Monoclinic Cu4Zn2SiGeS8 from first principles

This crystal was derived from Cu2ZnGeS4 (I-4) by replacing 50% of the Ge by Si in an ordered pattern.

Method
The geometry is from PBEsol (VASP, 500 eV cutoff) under symmetry constraints. Single-point runs followed with the hybrid HSE06 (VASP). Values from the machine-learned potential PET-OMAD-S follow a separate relaxation.

Computing times, on virtual CPUs of a shared Intel Xeon server
Method | k-points | One run
PBEsol (VASP) | 5×5×4 | not given
r2SCAN (GPAW) | 5×5×4 | 53 min on 8 CPUs
mTASK (VASP) | 5×5×4 | not given
sX-LDA (VASP) | 3×3×2 | not given
HSE06 (VASP) | 3×3×2 | not given
PET-OMAD-S | n/a | under 1 s on 1 CPU
One run is the wall time to compute the 16-atom cell from scratch, at fixed geometry with those k-points, plus any analysis of its bands, orbitals and charges, which differs between methods. Semilocal runs correct the energies, forces and stresses of sX-LDA (VASP) and HSE06 (VASP) for a coarse k-mesh, and a single run's time leaves them out.

The formation energy's elemental references include the S8 molecule. The HSE06 k-mesh is coarse, which can put its gap about 0.05 eV off.

Properties
Band gap (eV): PBEsol gives 0.91, HSE06 gives 2.15
Formation energy (eV/atom): PBEsol gives −0.541, PET-OMAD-S gives −0.547
Volume per atom (Å³): PBEsol gives 17.90, PET-OMAD-S gives 17.86
Bulk modulus (GPa): PET-OMAD-S gives 85
Harmonic-mean electron mass (m_e): PBEsol gives 0.196, HSE06 gives 0.290

In PBEsol the gap is direct in this ordered cell; the valence edge is mainly Cu d and S p; the conduction edge is mainly S s, S p and Ge s.

Stability
At 0 K, PET-OMAD-S finds no imaginary vibration in a supercell of 64 atoms.

Structure
The crystal is monoclinic (C2). Its primitive cell in POSCAR format:
Cu4Zn2SiGeS8
1.0
-2.6236 2.624 5.1991
2.6236 -2.624 5.1991
5.2476 5.2482 0
S Cu Zn Si Ge
8 4 2 1 1
Direct
0.6236 0.1156 0.011
0.1286 0.6184 0.5011
0.6215 0.6425 0.2541
0.123 0.1269 0.7549
0.6156 0.1236 0.489
0.1184 0.6286 0.9989
0.1425 0.1215 0.2459
0.6269 0.623 0.7451
0.9995 0.0005 0.0028
0.5005 0.4995 0.4972
0.0009 0.5009 0.25
0.4987 0.9987 0.75
0.5001 0.5 0.0025
0 0.0001 0.4975
0.5006 0.0006 0.25
0.9996 0.4996 0.75